Sc3In2GaN6 (C2/m)

Sc3In2GaN6 was derived from ScAlN2 (P4/mmm; itself made from AlN by substitution) by replacing Al by Ga, then replacing 66.7% of the Ga by In in an ordered pattern.

Structure relaxed by PBE in the program Quantum ESPRESSO. Also run on that structure: PBEsol (VASP). Relaxed separately: the machine-learned potential MACE-MPA-0+D3(BJ).

Computing times, on virtual CPUs of a shared server
Method | k-points | One run
PBE (Quantum ESPRESSO) | 6×6×4 | 3.2 min on 6 CPUs
PBEsol (VASP) | 6×6×4 | not given
MACE-MPA-0+D3(BJ) | n/a | under 1 s on 1 CPU
One run is the wall time to compute the 12-atom cell from scratch, at fixed geometry with those k-points, plus any analysis of its bands, orbitals and charges, which differs between methods.

{"space_group": "C2/m (No. 12)", "abc_angstrom": [10.214, 4.54, 6.439], "angles": [90, 109.03, 90], "sites": [["N", "4i", 0.1603, 0, 0.3383], ["N", "2b", 0, 0.5, 0], ["N", "4i", 0.1601, 0, 0.8179], ["N", "2d", 0, 0.5, 0.5], ["In", "4i", 0.3334, 0, 0.1701], ["Ga", "2c", 0, 0, 0.5], ["Sc", "2a", 0, 0, 0], ["Sc", "4i", 0.3355, 0, 0.6629]]}

Property | Method and value
Band gap (eV) | PBE gives 0.36, PBEsol gives 0.32
Formation energy (eV/atom) | PBE gives −0.781, MACE-MPA-0+D3(BJ) gives −0.990
Volume per atom (Å³) | PBE gives 11.76, MACE-MPA-0+D3(BJ) gives 11.46
Bulk modulus (GPa) | MACE-MPA-0+D3(BJ) gives 197
Harmonic-mean hole mass (m_e) | PBEsol gives 0.61

In PBE the gap is indirect; the valence edge is mainly N p; the conduction edge is mainly N s, In s and Ga s.

At 0 K, MACE-MPA-0+D3(BJ) finds it unstable, with imaginary vibration at the zone centre (down to 75i cm⁻¹). Its PBE energy of mixing from ScGaN2 and ScInN2 in the P4/mmm structure is +3 meV/atom.